Relaxed structures: Cu

Biaxial strain was applied to pure Cu in the (0001) plane. Positive strain is tensile. The atoms and the rest of the lattice relaxed, so that the only stress is the imposed one.

Cu (P63/mmc), -2% biaxial strain in the (0001) plane, relaxed in PBEsol (VASP):
{"group": "P6_3/mmc", "cell": {"a": 2.464, "c": 4.204}, "sites": [["Cu", "2c", "1/3", "2/3", 0.25]]}

Cu (P63/mmc), -2% biaxial strain in the (0001) plane, relaxed in LDA (GPAW):
{"group": "P6_3/mmc", "cell": {"a": 2.437, "c": 4.158}, "sites": [["Cu", "2c", "1/3", "2/3", 0.25]]}

Cu (P63/mmc), -2% biaxial strain in the (0001) plane, relaxed in PBE (SIESTA):
{"group": "P6_3/mmc", "cell": {"a": 2.5, "c": 4.267}, "sites": [["Cu", "2c", "1/3", "2/3", 0.25]]}

Cu (P63/mmc), -1% biaxial strain in the (0001) plane, relaxed in PBEsol (VASP):
{"group": "P6_3/mmc", "cell": {"a": 2.489, "c": 4.178}, "sites": [["Cu", "2c", "1/3", "2/3", 0.25]]}

Cu (P63/mmc), -1% biaxial strain in the (0001) plane, relaxed in LDA (GPAW):
{"group": "P6_3/mmc", "cell": {"a": 2.462, "c": 4.13}, "sites": [["Cu", "2c", "1/3", "2/3", 0.25]]}

Cu (P63/mmc), -1% biaxial strain in the (0001) plane, relaxed in PBE (SIESTA):
{"group": "P6_3/mmc", "cell": {"a": 2.525, "c": 4.243}, "sites": [["Cu", "2c", "1/3", "2/3", 0.25]]}

Cu (P63/mmc), +1% biaxial strain in the (0001) plane, relaxed in PBEsol (VASP):
{"group": "P6_3/mmc", "cell": {"a": 2.539, "c": 4.121}, "sites": [["Cu", "2c", "1/3", "2/3", 0.25]]}

Cu (P63/mmc), +1% biaxial strain in the (0001) plane, relaxed in LDA (GPAW):
{"group": "P6_3/mmc", "cell": {"a": 2.512, "c": 4.069}, "sites": [["Cu", "2c", "1/3", "2/3", 0.25]]}

Cu (P63/mmc), +1% biaxial strain in the (0001) plane, relaxed in PBE (SIESTA):
{"group": "P6_3/mmc", "cell": {"a": 2.576, "c": 4.19}, "sites": [["Cu", "2c", "1/3", "2/3", 0.25]]}

Cu (P63/mmc), +2% biaxial strain in the (0001) plane, relaxed in PBEsol (VASP):
{"group": "P6_3/mmc", "cell": {"a": 2.564, "c": 4.088}, "sites": [["Cu", "2c", "1/3", "2/3", 0.25]]}

Cu (P63/mmc), +2% biaxial strain in the (0001) plane, relaxed in LDA (GPAW):
{"group": "P6_3/mmc", "cell": {"a": 2.536, "c": 4.038}, "sites": [["Cu", "2c", "1/3", "2/3", 0.25]]}

Cu (P63/mmc), +2% biaxial strain in the (0001) plane, relaxed in r2SCAN (VASP):
{"group": "P6_3/mmc", "cell": {"a": 2.574, "c": 4.102}, "sites": [["Cu", "2c", "1/3", "2/3", 0.25]]}

Cu (P63/mmc), +2% biaxial strain in the (0001) plane, relaxed in PBE (SIESTA):
{"group": "P6_3/mmc", "cell": {"a": 2.602, "c": 4.154}, "sites": [["Cu", "2c", "1/3", "2/3", 0.25]]}

Cu (P63/mmc), +2% biaxial strain in the (0001) plane, other dimensions held, relaxed in PBEsol (VASP):
{"group": "P6_3/mmc", "cell": {"a": 2.564, "c": 4.15}, "sites": [["Cu", "2c", "1/3", "2/3", 0.25]]}

Cu (P63/mmc), +2% biaxial strain in the (0001) plane, other dimensions held, relaxed in LDA (GPAW):
{"group": "P6_3/mmc", "cell": {"a": 2.536, "c": 4.1}, "sites": [["Cu", "2c", "1/3", "2/3", 0.25]]}

Cu (P63/mmc), +2% biaxial strain in the (0001) plane, other dimensions held, relaxed in PBE (SIESTA):
{"group": "P6_3/mmc", "cell": {"a": 2.602, "c": 4.216}, "sites": [["Cu", "2c", "1/3", "2/3", 0.25]]}
